Relaxed structures: LiTaO3

In LiTaO3, every O atom was replaced by S or Se. Each began in the structure of LiTaO3, and the atoms and the lattice relaxed within its symmetry.

LiTaO3 (Pnma), unstable to distortion according to a learned potential, relaxed in PBEsol (VASP):
{"group": "Pnma", "cell": {"a": 5.072, "b": 8.534, "c": 4.693}, "sites": [["Li", "4a", 0, 0, 0], ["O", "4c", 0.1099, 0.75, 0.1921], ["O", "8d", 0.2037, 0.6024, 0.7062], ["Ta", "4c", 0.0587, 0.25, 0.442]]}
